Computed properties of Pt7Cu5 (C2/m)

The starting structure is a calculated one from the Alexandria database (agm003209536).

Method
Our DFT code relaxed the cell in r2SCAN, with our DFT code's soft PAW datasets, plane waves to 500 eV, Gaussian smearing of 0.1 eV. That geometry also served for the hybrid HSE06 (our DFT code). A copy was also relaxed with PBEsol (our DFT code) and the machine-learned potential PET-OMat-S.

Computing times, on virtual CPUs of a shared Intel Xeon server
Method | k-points | One run
r2SCAN (our DFT code) | 8×8×4 | 2.7 min on 2 CPUs
r2SCAN (VASP) | 8×8×4 | not given
PBEsol (our DFT code) | 8×8×4 | 3.4 min on 1 CPU
HSE06 (our DFT code) | 8×8×4 | 2.4 min on 12 CPUs
HSEsol (our DFT code) | 8×8×4 | 3.7 min on 12 CPUs
PET-OMat-S | n/a | under 1 s on 1 CPU
One run is the wall time to compute the 12-atom cell from scratch, at fixed geometry with those k-points, plus any analysis of its bands, orbitals and charges, which differs between methods.

HSE06 tends to make a metal's bands too wide and its moments too large, so a GGA is often nearer to measurement. The density of states is a broadened average over interpolated bands, and can be 20% or more from the value at the Fermi level itself.

Structure
data_Pt7Cu5
_symmetry_space_group_name_H-M 'C2/m'
_symmetry_Int_Tables_number 12
_cell_length_a 4.655
_cell_length_b 8.128
_cell_length_c 8.962
_cell_angle_alpha 90
_cell_angle_beta 100.3
_cell_angle_gamma 90
loop_
_atom_site_label
_atom_site_fract_x
_atom_site_fract_y
_atom_site_fract_z
Cu1 0 0.5 0.5
Cu2 0 0.3354 0
Cu3 0.7491 0 0.2456
Pt1 0 0 0
Pt2 0 0.164 0.5
Pt3 0.255 0.1663 0.2451

Stability
At 0 K, PBEsol finds no imaginary vibration at the zone centre.

Properties
Formation energy (eV/atom): r2SCAN gives −0.116, PBEsol gives −0.085, PET-OMat-S gives −0.103
Volume per atom (Å³): r2SCAN gives 13.90, PBEsol gives 13.68, PET-OMat-S gives 14.22
Bulk modulus (GPa): PBEsol gives 236, PET-OMat-S gives 197
Density of states within 0.4 eV of E_F (states/eV per atom): r2SCAN gives 0.85, HSE06 gives 0.58, PBEsol gives 0.91
Shear modulus (GPa): PBEsol gives 68, PET-OMat-S gives 57
Debye temperature from elasticity (K): PBEsol gives 281, PET-OMat-S gives 259
Highest phonon at Γ (cm⁻¹): PBEsol gives 219, PET-OMat-S gives 208

It has no band gap in r2SCAN, and the states at the Fermi level are mainly Pt d. It has none in HSE06 or HSEsol either.